Computed properties of SrCaScReO6 (R-3m)

SrCaScReO6 was derived from Sr2ScReO6 (Fm-3m) by making a 2 + 2 superlattice of Sr and Ca (111) planes.

PBEsol: plane-wave DFT (GPAW), gave the structure
SevenNet-l3i5: machine-learned potential, relaxed for itself

Computing times, on virtual CPUs of a shared server
Method | k-points | One run
PBEsol (GPAW) | 7×7×7 | 30 min on 8 CPUs
r2SCAN (VASP) | 7×7×7 | not given
SevenNet-l3i5 | n/a | 1.1 s on 1 CPU
One run is the wall time to compute the 20-atom cell from scratch, at fixed geometry with those k-points, plus any analysis of its bands, orbitals and charges, which differs between methods.

A machine-learned potential finds that this structure, once disturbed, distorts and gains at least 42 meV per atom. The density of states is a broadened average over interpolated bands, and can be 20% or more from the value at the Fermi level itself. The k-mesh alone can make changes of about 3% in the density of states, so its trend here is hardly resolved.

The crystal is trigonal, R-3m (No. 166, hexagonal axes), with a = 5.602 Å, c = 27.506 Å. Its sites are O 18h (0.0066, 0.5033, 0.1270), 18h (0.3225, 0.1612, 0.0408); Sc 6c (0, 0, 0.2498); Ca 6c (0, 0, 0.1282); Sr 6c (0, 0, 0.3755); Re 3a (0, 0, 0), 3b (0, 0, 1/2).

Property | Method and value
Formation energy (eV/atom) | PBEsol gives −2.707, SevenNet-l3i5 gives −2.605
Volume per atom (Å³) | PBEsol gives 12.46, SevenNet-l3i5 gives 13.07
Density of states within 0.4 eV of E_F (states/eV per atom) | PBEsol gives 0.39

It has no band gap in PBEsol, and the states at the Fermi level are mainly Re d.

At 0 K, SevenNet-l3i5 finds it unstable, with imaginary vibration at the zone centre (down to 180i cm⁻¹).